Zr3V2CN4 (R-3m)

Zr3V2CN4 was derived from Ti3V2CN4 (R-3m; itself made from TiN by substitution) by replacing Ti by Zr.

How was it computed?
The geometry is from LDA (VASP, 520 eV cutoff) under symmetry constraints. Values from the machine-learned potential PET-OMat-S follow a separate relaxation.

Computing times, on virtual CPUs of a shared server
Method | k-points | One run
LDA (VASP) | 11×11×11 | 2.9 min on 4 CPUs
PET-OMat-S | n/a | under 1 s on 1 CPU
One run is the wall time to compute the 10-atom cell from scratch, at fixed geometry with those k-points, plus any analysis of its bands, orbitals and charges, which differs between methods.

The formation energy's elemental references include diamond-cubic C. The density of states is a broadened average over interpolated bands, and can be 20% or more from the value at the Fermi level itself.

Where are the atoms?
{"space_group": "R-3m (No. 166, hexagonal axes)", "abc_angstrom": [3.096, 3.096, 37.464], "angles": [90, 90, 120], "sites": [["C", "3b", 0, 0, 0.5], ["N", "6c", 0, 0, 0.1069], ["N", "6c", 0, 0, 0.2967], ["Zr", "6c", 0, 0, 0.4051], ["Zr", "3a", 0, 0, 0], ["V", "6c", 0, 0, 0.1947]]}

What does the calculation predict?
Property | Method and value
Formation energy (eV/atom) | LDA gives −1.623, PET-OMat-S gives −1.338
Volume per atom (Å³) | LDA gives 10.36, PET-OMat-S gives 10.91
Bulk modulus (GPa) | PET-OMat-S gives 237
Density of states at E_F (states/eV per atom) | LDA gives 0.47

It has no band gap in LDA, and the states at the Fermi level are mainly V d and Zr d.

What is known of its stability?
At 0 K, PET-OMat-S finds no imaginary vibration in a supercell of 40 atoms.